Hf4TiN5 (I4/mmm)

This crystal was derived from Hf4ZrN5 (I4/mmm; itself made from HfN by substitution) by replacing Zr by Ti.

Method
We optimised the atoms and lattice with plane-wave PBEsol in VASP, keeping the symmetry. For comparison we relaxed it with the machine-learned potential PET-MAD-S 1.6 and LDA (Quantum ESPRESSO).

Computing times, on virtual CPUs of a shared server
Method | k-points | One run
PBEsol (VASP) | 10×10×10 | not given
LDA (Quantum ESPRESSO) | 10×10×10 | 1.9 min on 8 CPUs
r2SCAN (VASP) | 10×10×10 | not given
PET-MAD-S 1.6 | n/a | under 1 s on 1 CPU
One run is the wall time to compute the 10-atom cell from scratch, at fixed geometry with those k-points, plus any analysis of its bands, orbitals and charges, which differs between methods.

The density of states is a broadened average over interpolated bands, and can be 20% or more from the value at the Fermi level itself.

Structure
The crystal is tetragonal (I4/mmm). Its primitive cell in extended XYZ format, in Å:
10
Lattice="0 -3.1422 0 -3.1422 0 0 1.5711 -1.5711 -11.1377" pbc="T T T"
N 0 0 0
N 0 -3.142 -8.949
N -1.571 -1.571 -6.717
N 0 -3.142 -4.421
N -1.571 -1.571 -2.189
Ti -1.571 -1.571 0
Hf 0 -3.142 -2.138
Hf -1.571 -1.571 -8.999
Hf 0 -3.142 -6.687
Hf -1.571 -1.571 -4.45

Properties
Property | PBEsol | PET-MAD-S 1.6 | LDA
Formation energy (eV/atom) | −1.960 | −1.916 | −2.172
Volume per atom (Å³) | 11.00 | 11.29 | 10.80
Bulk modulus (GPa) | n/a | 230 | n/a
Density of states at E_F (states/eV per atom) | 0.34 | n/a | 0.33

It has no band gap in PBEsol, and the states at the Fermi level are mainly Hf d and Ti d.

Stability
At 0 K, PET-MAD-S 1.6 finds no imaginary vibration in a supercell of 40 atoms.